Relaxed structures: ScInGa2O6

In ScInGa2O6, every Sc atom was replaced by Al, Y or Lu. Each began in the structure of ScInGa2O6, and the atoms and the lattice relaxed within its symmetry.

LuInGa2O6 (R3), relaxed in PBEsol (VASP):
{"group": "R3", "cell": {"a": 5.285, "c": 13.772}, "sites": [["Ga", "3a", 0, 0, 0.3552], ["Ga", "3a", 0, 0, 0.854], ["In", "3a", 0, 0, 0.6368], ["Lu", "3a", 0, 0, 0.1346], ["O", "9b", 0.0567, 0.7047, 0.9196], ["O", "9b", 0.0611, 0.3502, 0.4201]]}

LuInGa2O6 (R3), held on the lattice of ScInGa2O6, relaxed in PBEsol (VASP):
{"group": "R3", "cell": {"a": 5.221, "c": 13.785}, "sites": [["Ga", "3a", 0, 0, 0.1467], ["Ga", "3a", 0, 0, 0.6459], ["In", "3a", 0, 0, 0.3634], ["Lu", "3a", 0, 0, 0.8657], ["O", "9b", 0.0165, 0.3959, 0.9128], ["O", "9b", 0.0184, 0.6271, 0.4133]]}
